Relaxed structures: Ge3N4

In Ge3N4, every Ge atom was replaced by Si or Sn. Each began in the structure of Ge3N4, and the atoms and the lattice relaxed within its symmetry.

Sn3N4 (P63/m), relaxed in PBE (GPAW):
{"group": "P6_3/m", "cell": {"a": 8.916, "c": 3.463}, "sites": [["N", "2c", "1/3", "2/3", 0.25], ["N", "6h", 0.0169, 0.6874, 0.75], ["Sn", "6h", 0.1593, 0.7521, 0.25]]}
